Relaxed structures: CaFeCoAs2

Films of CaFeCoAs2 with (100) faces were cut to different thicknesses. Each has the bulk's composition, and bare surfaces. The in-plane lattice was held at the bulk's, and all atoms relaxed.

The (100) surface of CaFeCoAs2 (I-4m2), 3.9 Å film, relaxed in PBE (Quantum ESPRESSO) (doubtful):
10
Lattice="3.89 0 0 0 11.181 0 0 0 14.9426" pbc="T T F"
As 1.945 3.571 5.937
As 1.945 7.556 5.907
Co 0 8.38 6.826
Fe 0 2.82 6.891
Ca 1.945 0.035 7.434
Ca 0 5.625 7.508
Co 1.945 2.79 8.116
Fe 1.945 8.411 8.052
As 0 1.966 9.035
As 0 9.162 9.006

The (100) surface of CaFeCoAs2 (I-4m2), 5.8 Å film, relaxed in PBE (Quantum ESPRESSO) (doubtful):
15
Lattice="3.89 0 0 0 11.181 0 0 0 16.8852" pbc="T T F"
As 1.945 4.053 6.375
As 1.945 7.111 6.427
Ca 1.945 0.053 6.585
Fe 0 2.912 6.622
Co 0 8.203 6.702
As 0 1.581 8.443
Co 1.945 2.875 8.443
Ca 0 5.567 8.443
Fe 1.945 8.34 8.443
As 0 9.65 8.443
Co 0 8.203 10.183
Ca 1.945 0.053 10.3
Fe 0 2.912 10.264
As 1.945 4.053 10.51
As 1.945 7.111 10.458

The (100) surface of CaFeCoAs2 (I-4m2), 7.8 Å film, relaxed in PBE (Quantum ESPRESSO) (doubtful):
20
Lattice="3.89 0 0 0 11.181 0 0 0 18.8277" pbc="T T F"
As 1.945 3.456 5.643
Fe 0 2.393 6.161
Ca 1.945 10.841 6.68
As 1.945 7.705 6.889
Ca 0 5.357 7.206
Co 0 8.696 7.436
Co 1.945 2.738 7.897
As 0 1.519 8.254
Fe 1.945 8.772 9.04
As 0 10.018 9.303
As 1.945 4.428 9.525
Fe 0 3.182 9.788
As 1.945 7.109 10.574
Co 0 8.329 10.931
Co 1.945 3.105 11.392
Ca 1.945 10.947 11.621
As 0 2.115 11.938
Ca 0 5.251 12.148
Fe 1.945 7.984 12.667
As 0 9.046 13.185
